Trigonal Ce2YScO6 from first principles

This crystal was built from La2YLuO6 (P3m1; itself made from La2O3 by substitution) by replacing La by Ce, then replacing Lu by Sc.

The geometry is from PBEsol (VASP, 520 eV cutoff) under symmetry constraints. Values from the machine-learned potential SevenNet-0 follow a separate relaxation.

Computing times, on virtual CPUs of a shared server
Method | k-points | One run
PBEsol (VASP) | 8×8×2 | 2.6 min on 8 CPUs
r2SCAN (VASP) | 8×8×2 | 46 min on 2 CPUs
SevenNet-0 | n/a | under 1 s on 1 CPU
One run is the wall time to compute the 10-atom cell from scratch, at fixed geometry with those k-points, plus any analysis of its bands, orbitals and charges, which differs between methods.

A machine-learned potential finds that this structure, once disturbed, distorts and gains at least 17 meV per atom. PBEsol often misses the gap of magnetic compounds like this one. PBEsol: The 4f electrons are frozen in the core as in Lu3+, so there are no 4f levels or moments. The spins were started parallel, and another order may lie lower.

Trigonal, P3m1 (No. 156), with a = 3.679 Å, c = 11.524 Å
O 1b (1/3, 2/3, 0.1758), 1a (0, 0, 0.3274), 1c (2/3, 1/3, 0.9953), 1b (1/3, 2/3, 0.6922), 1a (0, 0, 0.8415), 1c (2/3, 1/3, 0.5048)
Y 1b (1/3, 2/3, 0.3688)
Ce 1a (0, 0, 0.1039), 1a (0, 0, 0.6228)
Sc 1b (1/3, 2/3, 0.8676)

Ce has 7 O at 2.27 to 2.58 Å; Y has 7 O at 2.18 to 2.64 Å; Sc has 7 O at 2.02 to 2.58 Å.

Method | Formation energy (eV/atom) | Spin moment per atom (μB) | Volume per atom (Å³)
PBEsol | −3.416 | 0.20 | 13.51
SevenNet-0 | −3.369 | n/a | 14.08

It has no band gap in PBEsol.

At 0 K, SevenNet-0 finds it unstable against strain.